Relaxed structures: Rb2WCl6

Biaxial strain was applied to Rb2WCl6 in the (111) plane. Positive strain is tensile. The atoms and the rest of the lattice relaxed, so that the only stress is the imposed one.

Rb2WCl6 (Fm-3m), -1% biaxial strain in the (111) plane, relaxed in PBEsol (GPAW):
{"group": "R-3m", "cell": {"a": 6.871, "c": 17.108}, "sites": [["Cl", "18h", 0.01, 0.505, 0.7464], ["Rb", "6c", 0, 0, 0.2491], ["W", "3a", 0, 0, 0]]}

Rb2WCl6 (Fm-3m), -2% biaxial strain in the (111) plane, relaxed in PBEsol (GPAW):
{"group": "R-3m", "cell": {"a": 6.802, "c": 17.215}, "sites": [["Cl", "18h", 0.0074, 0.5037, 0.7461], ["Rb", "6c", 0, 0, 0.2482], ["W", "3a", 0, 0, 0]]}

Rb2WCl6 (Fm-3m), -3% biaxial strain in the (111) plane, relaxed in PBEsol (GPAW):
{"group": "R-3m", "cell": {"a": 6.732, "c": 17.323}, "sites": [["Cl", "18h", 0.0048, 0.5024, 0.7458], ["Rb", "6c", 0, 0, 0.2472], ["W", "3a", 0, 0, 0]]}

Rb2WCl6 (Fm-3m), -3% biaxial strain in the (111) plane, other dimensions held, relaxed in PBEsol (GPAW):
{"group": "R-3m", "cell": {"a": 6.732, "c": 17.001}, "sites": [["Cl", "18h", 0.0046, 0.5023, 0.747], ["Rb", "6c", 0, 0, 0.2482], ["W", "3a", 0, 0, 0]]}
